Relaxed structures: Mg14YSc

One point defect at a time was put into Mg14YSc: Y-on-Sc antisite; O interstitial; H interstitial. The perfect cell has 64 atoms. Its lattice was held, and the atoms relaxed.

Mg14YSc (P4/mmm), relaxed in PBEsol:
{"group": "P4/mmm", "cell": {"a": 6.887, "c": 7.721}, "sites": [["Mg", "1b", 0, 0, 0.5], ["Mg", "1d", 0.5, 0.5, 0.5], ["Mg", "2e", 0, 0.5, 0.5], ["Mg", "2f", 0, 0.5, 0], ["Mg", "8r", 0.2543, 0.2543, 0.2567], ["Sc", "1c", 0.5, 0.5, 0], ["Y", "1a", 0, 0, 0]]}

A neutral Y-on-Sc antisite in Mg14YSc (P4/mmm), 64-atom cell, relaxed in r2SCAN:
{"group": "I4/mmm", "cell": {"a": 13.87, "c": 15.426}, "sites": [["Mg", "4d", 0, 0.5, 0.25], ["Mg", "4e", 0, 0, 0.2506], ["Mg", "8f", 0.25, 0.25, 0.25], ["Mg", "8i", 0, 0.2501, 0], ["Mg", "8j", 0, 0.2504, 0.5], ["Mg", "16m", 0.1228, 0.1228, 0.1294], ["Mg", "16m", 0.1251, 0.1251, 0.3673], ["Mg", "16n", 0, 0.2507, 0.2488], ["Mg", "32o", 0.1225, 0.3771, 0.3706], ["Sc", "2a", 0, 0, 0], ["Sc", "4c", 0, 0.5, 0], ["Y", "2b", 0, 0, 0.5], ["Y", "8h", 0.2496, 0.2496, 0.5]]}

A neutral Y-on-Sc antisite in Mg14YSc (P4/mmm), 64-atom cell, relaxed in PBEsol:
{"group": "I4/mmm", "cell": {"a": 13.774, "c": 15.442}, "sites": [["Mg", "4d", 0, 0.5, 0.25], ["Mg", "4e", 0, 0, 0.2513], ["Mg", "8f", 0.25, 0.25, 0.25], ["Mg", "8i", 0, 0.2498, 0], ["Mg", "8j", 0, 0.2503, 0.5], ["Mg", "16m", 0.1227, 0.1227, 0.1285], ["Mg", "16m", 0.1253, 0.1253, 0.3688], ["Mg", "16n", 0, 0.2508, 0.2491], ["Mg", "32o", 0.1227, 0.3771, 0.3719], ["Sc", "2a", 0, 0, 0], ["Sc", "4c", 0, 0.5, 0], ["Y", "2b", 0, 0, 0.5], ["Y", "8h", 0.2499, 0.2499, 0.5]]}

A neutral O interstitial in Mg14YSc (P4/mmm), 64-atom cell, relaxed in r2SCAN:
65
Lattice="6.9352 6.9352 7.7131 -6.9352 6.9352 -7.7131 -6.9352 -6.9352 7.7131" pbc="T T T"
Mg -5.121 5.201 -5.693
Mg -8.673 1.797 -1.987
Mg -1.774 1.775 -1.974
Mg -5.158 5.191 -2.046
Mg -1.783 12.075 -1.958
Mg -10.39 0.01 0
Y -6.947 0.005 0
Mg -3.473 0.019 0
Sc -10.392 3.464 0
Mg -6.905 3.503 0
Sc -3.47 3.521 0
Mg -0.004 3.476 0
Y -6.907 6.927 0
Mg -3.479 6.92 0
Y -0.122 6.996 0
O -2.032 8.516 0
Sc -3.356 10.158 0
Mg -8.673 1.797 1.987
Mg -5.174 1.782 1.986
Mg -1.774 1.775 1.974
Mg 1.762 1.767 1.99
Mg -1.76 5.142 2.038
Mg -5.158 5.191 2.046
Mg 1.755 5.185 1.963
Mg 1.762 8.661 1.997
Mg -1.783 12.075 1.958
Mg -1.731 8.691 2.073
Mg -10.371 0.014 3.842
Mg -6.92 -0.025 3.824
Mg -3.482 -0.024 3.811
Mg -0.027 -0.016 3.807
Mg 0.019 10.425 3.823
Mg -6.933 -3.467 3.859
Mg -3.476 -3.466 3.863
Mg -3.468 3.442 3.875
Mg -6.916 3.489 3.89
Mg 0.002 3.468 3.854
Mg 3.459 3.469 3.85
Mg -3.436 6.949 3.871
Mg 0.016 6.91 3.89
Mg 3.453 6.911 3.902
Mg -8.666 1.756 5.64
Mg -8.696 -1.793 5.675
Mg -1.766 -1.757 5.711
Mg -5.174 1.726 5.716
Mg -1.767 1.728 5.71
Mg 1.713 1.742 5.655
Mg -1.759 5.147 5.727
Mg -5.121 5.201 5.693
Mg 1.761 8.717 5.727
Mg -5.18 -1.75 5.751
Mg 1.782 5.118 5.789
Mg -3.465 -0.009 7.713
Sc -3.468 3.44 7.713
Mg -0.014 3.429 7.713
Mg -6.794 3.548 7.713
Y -6.933 6.925 7.713
Mg 1.782 5.118 9.637
Mg -1.766 -1.757 9.715
Mg -1.767 1.728 9.717
Mg -1.759 5.147 9.699
Mg 1.713 1.742 9.771
Mg -0.027 -0.016 11.619
Mg -3.468 3.442 11.551
Mg 1.762 1.767 13.436

A neutral O interstitial in Mg14YSc (P4/mmm), 64-atom cell, relaxed in PBEsol:
65
Lattice="6.887 6.887 7.7208 -6.887 6.887 -7.7208 -6.887 -6.887 7.7208" pbc="T T T"
Mg -5.103 5.151 -5.72
Mg -6.867 3.466 -3.865
Mg -8.619 1.778 -1.961
Mg -5.131 1.769 -1.961
Mg -1.755 1.764 -1.966
Mg -5.12 5.16 -2.024
Mg -1.763 11.988 -1.959
Mg -10.327 0.002 0
Y -6.895 0.001 0
Mg -3.439 0.018 0
Sc -10.325 3.445 0
Mg -6.858 3.481 0
Sc -3.434 3.501 0
Mg -0.01 3.455 0
Y -6.857 6.886 0
Mg -3.453 6.869 0
Y -0.119 6.955 0
O -1.976 8.49 0
Sc -3.315 10.091 0
Y -0.007 13.754 0
Mg 1.735 5.156 1.946
Mg -8.619 1.778 1.961
Mg -5.131 1.769 1.961
Mg -1.755 1.764 1.966
Mg 1.741 1.754 1.968
Mg -1.746 5.122 2.026
Mg -5.12 5.16 2.024
Mg 1.739 8.602 1.996
Mg -1.763 11.988 1.959
Mg -1.713 8.623 2.099
Mg -10.309 0.006 3.828
Mg -6.865 -0.032 3.801
Mg -3.46 -0.025 3.815
Mg -0.021 -0.015 3.816
Mg -6.881 -3.44 3.856
Mg -3.457 -3.438 3.883
Mg -3.445 3.423 3.875
Mg 0.006 3.447 3.864
Mg -6.867 3.466 3.865
Mg -3.422 6.893 3.892
Mg 0.022 6.855 3.92
Mg 3.427 6.862 3.906
Mg -8.6 1.736 5.622
Mg -8.633 -1.765 5.695
Mg -1.754 -1.736 5.741
Mg -5.148 1.715 5.724
Mg -1.756 1.716 5.729
Mg 1.717 1.726 5.681
Mg -5.103 5.151 5.72
Mg -5.146 -5.133 5.753
Mg -5.152 -1.731 5.775
Mg -1.752 5.107 5.76
Mg 1.777 5.079 5.819
Mg -3.447 0.001 7.721
Sc -3.459 3.405 7.721
Mg -0.015 3.399 7.721
Mg -6.778 3.499 7.721
Mg 1.777 5.079 9.623
Mg -1.754 -1.736 9.701
Mg -1.756 1.716 9.713
Mg -1.752 5.107 9.682
Mg 1.717 1.726 9.76
Mg -3.457 -3.438 11.558
Mg -0.021 -0.015 11.625
Mg -3.445 3.423 11.567

A neutral H interstitial in Mg14YSc (P4/mmm), 64-atom cell, relaxed in r2SCAN:
65
Lattice="6.9352 6.9352 7.7131 -6.9352 6.9352 -7.7131 -6.9352 -6.9352 7.7131" pbc="T T T"
Mg -6.94 6.927 -3.893
Mg -6.912 3.488 -3.788
Mg -8.691 1.793 -1.964
Mg -5.136 1.782 -1.959
Mg -5.132 5.204 -2.032
Mg -5.141 8.66 -2.045
Mg -10.412 0.004 0
Y -6.925 0.002 0
Mg -3.427 0.007 0
Mg -6.907 3.506 0
Sc -3.437 3.533 0
Mg -0.027 3.512 0
Y -6.899 6.934 0
Mg -3.492 6.886 0
Y -0.135 7.024 0
H -2.042 8.405 0
Sc -3.323 10.192 0
Mg -8.691 1.793 1.964
Mg -5.136 1.782 1.959
Mg -1.75 1.797 1.998
Mg 1.731 1.8 1.972
Mg -5.132 5.204 2.032
Mg 1.724 5.217 1.97
Mg -5.141 8.66 2.045
Mg 1.733 8.668 2.027
Mg -1.751 12.05 1.984
Mg 1.744 12.071 1.976
Mg -1.76 5.19 2.067
Mg -1.743 8.675 2.185
Mg -10.411 -0.017 3.728
Mg -6.904 -0.032 3.742
Mg -3.474 -0.019 3.8
Mg -6.912 3.488 3.788
Mg -3.488 -3.444 3.91
Mg -3.466 3.457 3.885
Mg 0.018 3.478 3.898
Mg -6.94 6.927 3.893
Mg 3.461 6.916 3.913
Mg -3.476 6.918 3.985
Mg 0.031 6.903 3.971
Mg -8.678 1.74 5.528
Mg -8.695 -1.745 5.646
Mg -8.686 -5.138 5.716
Mg -5.204 -5.135 5.741
Mg -5.211 -1.718 5.743
Mg -1.78 -1.727 5.727
Mg -5.202 1.733 5.686
Mg -1.769 1.728 5.708
Mg -8.686 5.114 5.729
Mg -5.191 5.135 5.737
Mg -1.76 5.128 5.77
Mg 1.821 5.107 5.81
Sc -3.48 -3.437 7.713
Mg -3.493 0.017 7.713
Sc -3.491 3.42 7.713
Mg 0.014 3.41 7.713
Mg -6.901 3.465 7.713
Y 6.932 6.933 7.713
Mg 1.821 5.107 9.616
Mg -1.78 -1.727 9.699
Mg -1.769 1.728 9.719
Mg -1.76 5.128 9.656
Mg -3.488 -3.444 11.516
Mg -3.466 3.457 11.541
Mg 0.018 3.478 11.528

A neutral H interstitial in Mg14YSc (P4/mmm), 64-atom cell, relaxed in PBEsol:
65
Lattice="6.887 6.887 7.7208 -6.887 6.887 -7.7208 -6.887 -6.887 7.7208" pbc="T T T"
Mg -6.893 6.876 -3.895
Mg -6.863 3.468 -3.785
Mg -5.099 5.168 -2.012
Mg -5.101 8.603 -2.045
Mg -8.628 1.774 -1.947
Mg -5.1 1.762 -1.947
Mg -3.404 0.002 0
Mg -6.854 3.479 0
Sc -3.416 3.501 0
Mg -0.036 3.482 0
Mg -3.47 6.844 0
Y -6.845 6.896 0
Y -0.142 6.99 0
H -1.992 8.389 0
Sc -3.297 10.119 0
Mg -8.628 1.774 1.947
Mg -5.1 1.762 1.947
Mg 1.705 5.187 1.939
Mg -1.744 1.774 1.985
Mg 1.718 1.776 1.953
Mg -5.099 5.168 2.012
Mg -1.751 5.16 2.043
Mg -5.101 8.603 2.045
Mg 1.716 8.613 2.014
Mg -1.745 11.967 1.978
Mg 1.73 11.986 1.961
Mg -1.733 8.62 2.187
Mg -10.338 -0.024 3.734
Mg -6.855 -0.037 3.745
Mg -3.452 -0.022 3.821
Mg -6.863 3.468 3.785
Mg -3.466 -3.413 3.937
Mg -3.442 3.434 3.884
Mg 0.018 3.456 3.885
Mg -6.893 6.876 3.895
Mg 3.435 6.865 3.9
Mg -3.451 6.863 3.986
Mg 0.032 6.85 3.976
Mg -8.62 1.733 5.534
Mg -8.631 -5.113 5.736
Mg -8.638 -1.727 5.677
Mg -5.171 1.726 5.707
Mg -1.75 1.721 5.727
Mg -8.632 5.08 5.743
Mg -5.169 -5.111 5.768
Mg -5.182 -1.7 5.782
Mg -1.761 -1.712 5.763
Mg -5.158 5.099 5.76
Mg -1.743 5.088 5.791
Mg 1.811 5.068 5.826
Sc -3.456 -3.418 7.721
Mg -3.467 0.029 7.721
Mg -6.865 3.438 7.721
Sc -3.468 3.396 7.721
Mg 0.022 3.382 7.721
Mg -3.453 6.883 7.721
Y 0.014 6.882 7.721
Y 6.876 6.877 7.721
Mg 1.811 5.068 9.616
Mg -1.761 -1.712 9.679
Mg -1.75 1.721 9.714
Mg -1.743 5.088 9.65
Mg -3.466 -3.413 11.505
Mg -3.442 3.434 11.557
Mg 0.018 3.456 11.557
